Relaxed structures: Ba2SrCa

Films of Ba2SrCa with (11-20) faces were cut to different thicknesses. Each has the bulk's composition, and bare surfaces. Indices refer to the conventional cell of the ordered crystal (R3m). The in-plane lattice was held at the bulk's, and all atoms relaxed.

Ba2SrCa (R3m), relaxed in PBEsol:
{"group": "R3m", "cell": {"a": 4.162, "c": 41.305}, "sites": [["Ba", "3a", 0, 0, 0.8279], ["Ba", "3a", 0, 0, 0.9998], ["Ca", "3a", 0, 0, 0.414], ["Sr", "3a", 0, 0, 0.5803]]}

The (11-20) surface of Ba2SrCa (R3m), 4.2 Å film, relaxed in r2SCAN:
8
Lattice="14.5014 0.0145 0 -1.2789 7.327 0 0 0 15.0811" pbc="T T F"
Ba 6.532 3.134 6.184
Ba 13.808 3.562 6.185
Sr 9.53 7.013 6.4
Ca 2.281 7.003 6.71
Ca 2.92 3.34 8.371
Sr 10.17 3.349 8.681
Ba 5.893 6.798 8.897
Ba 13.169 7.226 8.896

The (11-20) surface of Ba2SrCa (R3m), 4.2 Å film, relaxed in PBEsol:
8
Lattice="13.9767 0.0005 0 -1.2395 7.101 0 0 0 15.0811" pbc="T T F"
Ba 6.302 3.044 6.218
Ba 13.296 3.426 6.219
Sr 9.179 6.787 6.399
Ca 2.192 6.784 6.688
Ca 2.811 3.233 8.394
Sr 9.799 3.236 8.682
Ba 5.683 6.595 8.863
Ba 12.676 6.976 8.862

The (11-20) surface of Ba2SrCa (R3m), 6.2 Å film, relaxed in r2SCAN:
12
Lattice="14.5014 0.0145 0 -1.2789 7.327 0 0 0 17.1621" pbc="T T F"
Ba 6.425 3.21 6.242
Ba -0.572 3.461 6.241
Sr 9.525 7.016 6.395
Ca 2.274 7.012 6.684
Ca 2.923 3.344 8.581
Sr 10.174 3.351 8.581
Ba 5.886 6.879 8.581
Ba 13.167 7.136 8.581
Ca 2.274 7.012 10.478
Sr 9.525 7.016 10.767
Ba 6.425 3.21 10.92
Ba -0.572 3.461 10.921

The (11-20) surface of Ba2SrCa (R3m), 6.2 Å film, relaxed in PBEsol:
12
Lattice="13.9767 0.0005 0 -1.2395 7.101 0 0 0 17.1621" pbc="T T F"
Ba 6.205 3.116 6.307
Ba -0.568 3.342 6.304
Sr 9.174 6.785 6.425
Ca 2.182 6.798 6.707
Ca 2.814 3.244 8.581
Sr 9.806 3.234 8.581
Ba 5.666 6.675 8.581
Ba 12.682 6.885 8.581
Ca 2.182 6.798 10.455
Sr 9.174 6.785 10.737
Ba 6.205 3.116 10.855
Ba -0.568 3.342 10.858

The (11-20) surface of Ba2SrCa (R3m), 8.3 Å film, relaxed in r2SCAN:
16
Lattice="14.5014 0.0145 0 -1.2789 7.327 0 0 0 19.2432" pbc="T T F"
Ba 6.402 3.18 6.063
Ba -0.564 3.502 6.063
Sr 9.531 7.012 6.274
Ca 2.28 7.004 6.696
Sr 10.17 3.348 8.503
Ca 2.92 3.341 8.599
Ba 5.894 6.821 8.596
Ba 13.168 7.202 8.596
Ba 6.533 3.157 10.648
Ba 13.808 3.539 10.648
Ca 2.28 7.004 10.644
Sr 9.531 7.012 10.74
Ca 2.92 3.34 12.547
Sr 10.17 3.348 12.97
Ba 5.763 6.843 13.18
Ba -1.203 7.166 13.18

The (11-20) surface of Ba2SrCa (R3m), 8.3 Å film, relaxed in PBEsol:
16
Lattice="13.9767 0.0005 0 -1.2395 7.101 0 0 0 19.2432" pbc="T T F"
Ba 6.178 3.096 6.176
Ba -0.556 3.373 6.176
Sr 9.18 6.785 6.332
Ca 2.19 6.787 6.722
Sr 9.799 3.234 8.549
Ca 2.811 3.236 8.643
Ba 5.671 6.635 8.624
Ba 12.688 6.936 8.624
Ba 6.291 3.084 10.619
Ba 13.307 3.385 10.619
Ca 2.191 6.786 10.601
Sr 9.18 6.785 10.694
Ca 2.81 3.236 12.521
Sr 9.799 3.234 12.912
Ba 5.558 6.647 13.067
Ba -1.176 6.923 13.068
